Relaxed structures: Hf3Ge2

In Hf3Ge2, one Hf atom in 18 (4-fold site) was replaced by Ti or Y. All runs used one cell of 30 atoms, in which the atoms and the lattice relaxed.

Hf3Ge2 (P4/mbm), relaxed in PBEsol (GPAW):
{"group": "P4/mbm", "cell": {"a": 7.099, "c": 3.655}, "sites": [["Ge", "4g", 0.1304, 0.3696, 0], ["Hf", "2a", 0, 0, 0], ["Hf", "4h", 0.1704, 0.6704, 0.5]]}

Ti substituting for Hf (4-fold site) in Hf3Ge2 (P4/mbm), 1 in 18, relaxed in PBEsol (GPAW):
{"group": "P4/m", "cell": {"a": 7.065, "c": 10.994}, "sites": [["Ge", "4j", 0.1283, 0.3653, 0], ["Ge", "8l", 0.1306, 0.3698, 0.333], ["Hf", "1c", 0.5, 0.5, 0], ["Hf", "2g", 0, 0, 0.334], ["Hf", "2h", 0.5, 0.5, 0.3325], ["Hf", "4k", 0.1705, 0.6706, 0.5], ["Hf", "8l", 0.1698, 0.6713, 0.166], ["Ti", "1a", 0, 0, 0]]}

Y substituting for Hf (4-fold site) in Hf3Ge2 (P4/mbm), 1 in 18, relaxed in PBEsol (GPAW):
{"group": "P4/m", "cell": {"a": 7.138, "c": 10.974}, "sites": [["Ge", "4j", 0.1322, 0.3737, 0], ["Ge", "8l", 0.1297, 0.3686, 0.3337], ["Hf", "1c", 0.5, 0.5, 0], ["Hf", "2g", 0, 0, 0.3385], ["Hf", "2h", 0.5, 0.5, 0.332], ["Hf", "4k", 0.1711, 0.6696, 0.5], ["Hf", "8l", 0.1732, 0.6671, 0.1677], ["Y", "1a", 0, 0, 0]]}
